Relaxed structures: SnSiO4

Shear strain was applied to SnSiO4 between [010] and [001]. The strain is the decrease of the right angle between them, in hundredths of a radian. Indices refer to the conventional cell of the ordered crystal (Cc). Only the atoms relaxed in the strained cells.

SnSiO4 (Cc), +1.8% shear strain between [010] and [001], relaxed in PBE (VASP):
12
Lattice="-2.5913 1.9039 -4.3936 2.626 1.9509 -4.3936 -0.0847 -9.4131 0.0013" pbc="T T T"
Sn 0.554 -3.33 -7.15
Sn -0.583 1.313 -7.083
O 1.152 -1.581 -6.563
O -1.218 -6.322 -6.548
O -0.983 -3.739 -6.015
O 0.952 0.965 -5.922
O -0.656 -6.631 -2.751
O 0.599 -1.949 -2.659
Si 0.557 -6.911 -1.677
Si -0.632 -2.262 -1.615
O -0.137 -7.054 -0.2
O 0.036 -2.483 -0.138

SnSiO4 (Cc), +3.6% shear strain between [010] and [001], relaxed in PBE (VASP):
12
Lattice="-2.574 1.8804 -4.3936 2.6433 1.9744 -4.3936 -0.1693 -9.4131 0.0013" pbc="T T T"
Sn 0.52 -3.296 -7.185
Sn -0.578 1.281 -7.048
O 1.139 -1.563 -6.571
O -1.271 -6.337 -6.543
O -1.017 -3.737 -6.065
O 0.955 0.962 -5.874
O -0.705 -6.62 -2.796
O 0.59 -1.96 -2.608
Si 0.501 -6.882 -1.71
Si -0.651 -2.291 -1.582
O -0.203 -6.987 -0.233
O 0.001 -2.554 -0.105

SnSiO4 (Cc), +5.4% shear strain between [010] and [001], relaxed in PBE (VASP):
12
Lattice="-2.5566 1.8569 -4.3935 2.6606 1.9979 -4.3936 -0.254 -9.4131 0.0013" pbc="T T T"
Sn 0.488 -3.263 -7.218
Sn -0.575 1.25 -7.016
O 1.127 -1.545 -6.579
O -1.324 -6.352 -6.538
O -1.048 -3.738 -6.111
O 0.954 0.958 -5.828
O -0.752 -6.606 -2.839
O 0.578 -1.97 -2.56
Si 0.446 -6.854 -1.741
Si -0.672 -2.32 -1.551
O -0.266 -6.921 -0.264
O -0.036 -2.622 -0.076
